Relaxed structures: InSe

Biaxial strain was applied to a sheet of InSe in its plane. Positive strain is tensile. Only the atoms relaxed in the strained cells.

A sheet of InSe, -1.5% biaxial strain in its plane, relaxed in PBEsol (ABINIT):
4
Lattice="3.9357 0 0 -1.9678 3.4084 0 0 0 18.3518" pbc="T T F"
Se 0 2.272 6.471
In 0 0 7.789
In 0 0 10.564
Se 0 2.272 11.882

A sheet of InSe, -0.75% biaxial strain in its plane, relaxed in PBEsol (ABINIT):
4
Lattice="3.9656 0 0 -1.9828 3.4343 0 0 0 18.3518" pbc="T T F"
Se 0 2.29 6.488
In 0 0 7.789
In 0 0 10.564
Se 0 2.29 11.865

A sheet of InSe, +0.75% biaxial strain in its plane, relaxed in PBEsol (ABINIT):
4
Lattice="4.0256 0 0 -2.0128 3.4862 0 0 0 18.3518" pbc="T T F"
Se 0 2.324 6.52
In 0 0 7.788
In 0 0 10.565
Se 0 2.324 11.833

A sheet of InSe, +1.5% biaxial strain in its plane, relaxed in PBEsol (ABINIT):
4
Lattice="4.0555 0 0 -2.0278 3.5122 0 0 0 18.3518" pbc="T T F"
Se 0 2.341 6.536
In 0 0 7.788
In 0 0 10.565
Se 0 2.341 11.816
